Computed properties of CsSbSe2 (P2/c)

This crystal was derived from KSbSe2 (P1) by replacing K by Cs.

We optimised the atoms and lattice with plane-wave PBE in VASP, keeping the symmetry. We then ran the hybrid HSE06@PBE (GPAW) and r2SCAN (VASP) on the result. For comparison we relaxed it with the machine-learned potential PET-MAD-S 1.6.

Computing times, on virtual CPUs of a shared server
Method | k-points | One run
PBE (VASP) | 4×4×2 | not given
r2SCAN (VASP) | 4×4×2 | not given
HSE06@PBE (GPAW) | 2×2×1 | 2 min on 6 CPUs
PET-MAD-S 1.6 | n/a | under 1 s on 1 CPU
One run is the wall time to compute the 16-atom cell from scratch, at fixed geometry with those k-points, plus any analysis of its bands, orbitals and charges, which differs between methods.

The HSE06@PBE k-mesh misses a band edge, which was reached by a step of 0.12 eV along the PBE bands.

data_CsSbSe2
_symmetry_space_group_name_H-M 'P2/c'
_symmetry_Int_Tables_number 13
_cell_length_a 7.271
_cell_length_b 7.278
_cell_length_c 13.556
_cell_angle_alpha 90
_cell_angle_beta 109.59
_cell_angle_gamma 90
loop_
_atom_site_label
_atom_site_fract_x
_atom_site_fract_y
_atom_site_fract_z
Cs1 0.3518 0.7292 0.3873
Se1 0.1386 0.163 0.6101
Se2 0.2573 0.2099 0.3444
Sb1 0.0714 0.1853 0.1196

Cs has 6 Se at 3.58 to 3.85 Å; Sb has 4 Se at 2.59 to 2.98 Å.

Property | Method and value
Band gap (eV) | PBE gives 1.37, HSE06@PBE gives 2.07, r2SCAN gives 1.59
Formation energy (eV/atom) | PBE gives −0.715, PET-MAD-S 1.6 gives −0.828
Volume per atom (Å³) | PBE gives 42.24, PET-MAD-S 1.6 gives 39.97
Bulk modulus (GPa) | PET-MAD-S 1.6 gives 12
Harmonic-mean electron mass (m_e) | PBE gives 0.590
Harmonic-mean hole mass (m_e) | PBE gives 1.84

In PBE the gap is indirect; the valence edge is mainly Se p; the conduction edge is mainly Sb p and Se p.

At 0 K, PET-MAD-S 1.6 finds no imaginary vibration in a supercell of 64 atoms.